Relaxed structures: Ag4Hg3Sn2Se9

In Ag4Hg3Sn2Se9, one Hg atom in 6 (site 1 of 3) was replaced by Cu, In or Au. All runs used one cell of 36 atoms, in which the atoms and the lattice relaxed.

Ag4Hg3Sn2Se9 (P1), relaxed in PBEsol:
36
Lattice="-3.7159 -6.4275 -0.018 7.3187 -0.0709 10.4786 -11.0583 6.4218 -0.0349" pbc="T T T"
Ag -7.417 -0.007 0.055
Ag -0.03 -0.004 0.081
Sn -11.113 2.11 0.051
Sn -3.726 2.113 0.078
Se -9.829 4.234 0.642
Se -6.158 -2.191 0.651
Se -9.899 -0.033 0.785
Se -2.512 -0.03 0.811
Se -2.502 -4.305 0.86
Se -6.173 2.119 0.851
Ag -6.037 -2.175 3.207
Ag -9.708 4.249 3.199
Hg -9.752 0.069 3.485
Hg -2.365 0.072 3.512
Hg -2.614 -4.201 3.602
Hg -6.285 2.224 3.594
Se -1.099 -2.147 4.137
Se -4.77 4.277 4.128
Se -4.97 -0.045 4.327
Se 2.417 -0.042 4.353
Se -8.712 2.227 4.412
Se -1.325 2.23 4.438
Hg -1.344 -1.921 6.676
Hg -5.015 4.503 6.668
Sn -4.989 -0.084 6.908
Sn 2.398 -0.081 6.935
Ag 2.4 -4.358 7.017
Ag -1.271 2.067 7.009
Se -3.753 -2.167 7.771
Se 3.634 -2.164 7.797
Se -3.779 2.092 7.843
Se -0.108 -4.333 7.852
Se -7.372 -0.013 7.877
Se 0.016 -0.01 7.903
Ag -3.728 -2.264 10.373
Ag 3.659 -2.261 10.399

Cu substituting for Hg (site 1 of 3) in Ag4Hg3Sn2Se9 (P1), 1 in 6, relaxed in PBEsol:
36
Lattice="-3.6813 -6.3673 -0.0378 7.2801 -0.0546 10.4163 -10.9874 6.3799 -0.0338" pbc="T T T"
Ag -3.651 -2.226 0.002
Ag 0.008 0.024 0.094
Sn -11.061 2.12 0.065
Sn -3.704 2.087 0.071
Se -6.133 -2.178 0.74
Se -9.78 4.217 0.741
Se -9.807 -0.013 0.757
Se -2.482 -0.041 0.794
Se -6.157 2.088 0.812
Se -2.473 -4.276 1.033
Ag -5.921 -2.199 3.331
Cu -2.453 -4.29 3.43
Ag 1.19 -2.048 3.37
Hg -9.723 0.118 3.451
Hg -2.212 0.056 3.506
Hg -6.198 2.228 3.526
Se -1.28 -2.336 4.043
Se -4.714 4.294 4.134
Se 2.329 0.112 4.247
Se -4.854 -0.003 4.273
Se -0.973 2.162 4.259
Se -8.63 2.279 4.341
Hg -1.339 -1.935 6.565
Hg -5.018 4.467 6.679
Sn 2.353 -0.038 6.844
Ag -1.276 2.136 6.803
Ag 2.396 -4.269 6.931
Sn -4.951 -0.036 6.854
Se -3.747 -2.122 7.722
Se -0.103 -4.255 7.772
Se 3.575 -2.102 7.804
Se -7.326 0.048 7.823
Se -0.044 0.026 7.77
Se -3.727 2.125 7.776
Ag -0.065 -0.103 10.369
Ag -0.046 4.172 10.358

Cu substituting for Hg (site 1 of 3) in Ag4Hg3Sn2Se9 (P1), 1 in 6, relaxed in r2SCAN:
36
Lattice="-3.7043 -6.4258 -0.0383 7.3807 -0.0869 10.5191 -11.1386 6.4864 -0.0537" pbc="T T T"
Ag -3.694 -2.341 -0.013
Ag -7.465 -0.089 -0.007
Sn -11.214 2.134 0.03
Sn -3.788 2.081 0.055
Ag -0.043 -0.03 0.152
Se -6.224 -2.27 0.714
Se -9.991 -0.007 0.721
Se -9.951 4.218 0.715
Se -2.588 -0.051 0.781
Se -6.212 2.073 0.84
Se -2.448 -4.371 1.049
Ag -5.907 -2.199 3.358
Hg -9.767 0.171 3.403
Ag -9.886 4.439 3.364
Cu -2.44 -4.337 3.487
Hg -2.195 0.085 3.487
Hg -6.281 2.297 3.601
Se -1.281 -2.337 4.05
Se -4.751 4.372 4.123
Se 2.414 0.13 4.343
Se -0.954 2.176 4.304
Se -4.878 0.058 4.359
Se -8.729 2.33 4.38
Hg -1.352 -1.821 6.55
Hg -5.117 4.697 6.642
Sn -4.989 -0.008 6.926
Sn 2.391 -0.023 6.925
Ag -1.314 2.181 6.882
Ag 2.443 -4.324 7.037
Se -3.756 -2.079 7.76
Se 3.646 -2.074 7.841
Se -0.125 -4.309 7.869
Se 0.001 0.03 7.851
Se -7.357 0.072 7.898
Se -3.823 2.157 7.864
Ag -0.076 4.097 10.441

In substituting for Hg (site 1 of 3) in Ag4Hg3Sn2Se9 (P1), 1 in 6, relaxed in PBEsol:
36
Lattice="-3.7157 -6.409 -0.0772 7.3875 -0.0137 10.6092 -11.0581 6.4029 -0.0736" pbc="T T T"
Sn -11.049 2.123 -0.055
Ag -3.711 -6.369 -0.037
Sn -7.397 -4.197 0.05
Se -9.819 4.25 0.597
Se -9.833 -0.02 0.658
Se -2.487 -4.224 0.791
Se -6.143 -2.104 0.814
Se -2.473 0.025 0.805
Se -6.154 2.135 0.845
Ag -9.848 4.203 3.144
Hg -9.654 0.097 3.333
Ag -5.908 -2.158 3.384
In -2.472 -4.311 3.457
Hg -2.453 0.056 3.471
Hg -6.327 2.365 3.55
Se -1.198 -2.185 4.232
Se -4.714 4.302 4.196
Se 2.456 -0.118 4.254
Se -4.974 0.06 4.375
Se -1.163 2.117 4.436
Se -8.737 2.248 4.402
Hg -5.053 4.536 6.731
Hg -1.263 -2.052 6.852
Ag 2.447 -4.299 7.047
Sn -4.945 -0.061 6.957
Sn 2.439 -0.013 6.972
Ag -1.245 2.082 7.036
Se -3.752 -2.172 7.812
Se 3.641 -2.145 7.908
Se -7.348 0.018 7.875
Se 0.01 -0.01 7.925
Se -3.75 2.128 7.876
Se -0.015 -4.267 7.987
Ag -3.639 -2.177 10.417
Ag 3.651 -2.068 10.501
Ag 0.069 -0.001 10.523

In substituting for Hg (site 1 of 3) in Ag4Hg3Sn2Se9 (P1), 1 in 6, relaxed in r2SCAN:
36
Lattice="-3.7553 -6.4792 -0.0881 7.4836 -0.0068 10.6996 -11.1813 6.4761 -0.0843" pbc="T T T"
Ag -7.406 -0.012 -0.061
Sn -11.209 2.096 -0.092
Ag -0.035 -0.03 0.147
Sn -3.737 2.221 0.149
Se -10.014 -0.066 0.567
Se -9.964 4.185 0.58
Se -2.499 -4.303 0.795
Se -6.229 -2.192 0.829
Se -2.573 0.014 0.813
Se -6.179 2.108 0.924
Hg -9.63 0.135 3.189
Ag -9.937 4.299 3.185
Ag -5.824 -2.139 3.442
In -2.48 -4.382 3.469
Hg -2.502 0.073 3.495
Hg -6.479 2.578 3.662
Se -1.245 -2.218 4.231
Se -4.703 4.384 4.186
Se 2.548 -0.077 4.271
Se -5.026 0.156 4.474
Se -1.127 2.102 4.465
Se -8.875 2.249 4.455
Hg -5.113 4.791 6.69
Hg -1.239 -2.017 6.855
Sn -4.978 -0.057 7.028
Sn 2.484 0.048 6.998
Ag -1.27 2.09 7.121
Ag 2.482 -4.351 7.174
Se -3.77 -2.165 7.81
Se 3.71 -2.093 7.878
Se -7.364 0.013 7.971
Se 0.068 -0.025 7.979
Se -3.832 2.134 7.956
Se -0.034 -4.279 8.102
Ag 3.666 -2.123 10.51
Ag 0.067 4.127 10.539

Au substituting for Hg (site 1 of 3) in Ag4Hg3Sn2Se9 (P1), 1 in 6, relaxed in PBEsol:
36
Lattice="-3.6987 -6.3947 -0.0141 7.304 -0.0875 10.4722 -11.029 6.4015 -0.0502" pbc="T T T"
Ag -7.396 -0.018 0.023
Sn -11.106 2.124 0.042
Ag 0.005 -0.003 0.071
Sn -3.713 2.111 0.053
Se -6.138 -2.173 0.697
Se -9.819 4.22 0.729
Se -9.872 -0.014 0.773
Se -2.484 -0.016 0.798
Se -6.166 2.123 0.813
Se -2.498 -4.279 0.936
Ag -6.025 -2.231 3.266
Ag -9.742 4.285 3.324
Au -2.55 -4.253 3.535
Hg -9.76 0.077 3.473
Hg -2.345 0.07 3.507
Hg -6.231 2.196 3.537
Se -1.185 -2.211 4.088
Se -4.763 4.27 4.139
Se -4.94 -0.067 4.298
Se 2.376 0.03 4.322
Se -8.659 2.225 4.376
Se -1.19 2.185 4.383
Hg -1.316 -1.892 6.622
Hg -5.005 4.431 6.693
Sn -4.966 -0.08 6.891
Sn 2.404 -0.089 6.916
Ag -1.249 2.09 6.94
Ag 2.406 -4.341 6.991
Se -0.097 -4.303 7.83
Se -3.723 -2.151 7.761
Se 3.621 -2.171 7.834
Se -3.734 2.084 7.81
Se -7.343 -0.008 7.859
Se 0.016 0.003 7.875
Ag 3.662 -2.277 10.433
Ag -0.058 4.155 10.377
